NaBa2O6Br (Fm-3m)

This crystal was built from NaBa2O6I (Fm-3m) by replacing I by Br.

How was it computed?
We optimised the atoms and lattice with plane-wave PBEsol in VASP, keeping the symmetry. We then ran the hybrid PBE0@PBE (GPAW) on the result. For comparison we relaxed it with the machine-learned potential MACE-MPA-0 and rSCAN (VASP).

Computing times, on virtual CPUs of a shared Intel Xeon server
Method | k-points | One run
PBEsol (VASP) | 6×6×6 | not given
rSCAN (VASP) | 6×6×6 | not given
PBE0@PBE (GPAW) | 3×3×3 | 1.9 min on 2 CPUs
MACE-MPA-0 | n/a | under 1 s on 1 CPU
One run is the wall time to compute the 10-atom cell from scratch, at fixed geometry with those k-points, plus any analysis of its bands, orbitals and charges, which differs between methods.

The formation energy's elemental references include the Br2 molecule.

Where are the atoms?
{"space_group": "Fm-3m (No. 225)", "abc_angstrom": [8.152, 8.152, 8.152], "angles": [90, 90, 90], "sites": [["O", "24e", 0, 0, 0.2212], ["Na", "4b", 0, 0, 0.5], ["Br", "4a", 0, 0, 0], ["Ba", "8c", 0.25, 0.25, 0.25]]}

Na has 6 O at 2.27 Å; Br has 6 O at 1.80 Å.

What does the calculation predict?
Property | PBEsol | PBE0@PBE | MACE-MPA-0 | rSCAN
Band gap (eV) | 0.82 | 3.42 | n/a | 1.42
Formation energy (eV/atom) | −1.566 | n/a | −1.494 | −1.623
Volume per atom (Å³) | 13.55 | n/a | 14.28 | 13.64
Bulk modulus (GPa) | 90 | n/a | 71 | n/a
Harmonic-mean electron mass (m_e) | 0.465 | n/a | n/a | 0.521
Shear modulus (GPa) | 52 | n/a | 40 | n/a

In PBEsol the gap is direct; the valence edge is mainly O p; the conduction edge is mainly O p. In Quantum ESPRESSO, PBEsol gives a band gap of 0.73 eV.

What is known of its stability?
At 0 K, PBEsol finds no imaginary vibration at the zone centre.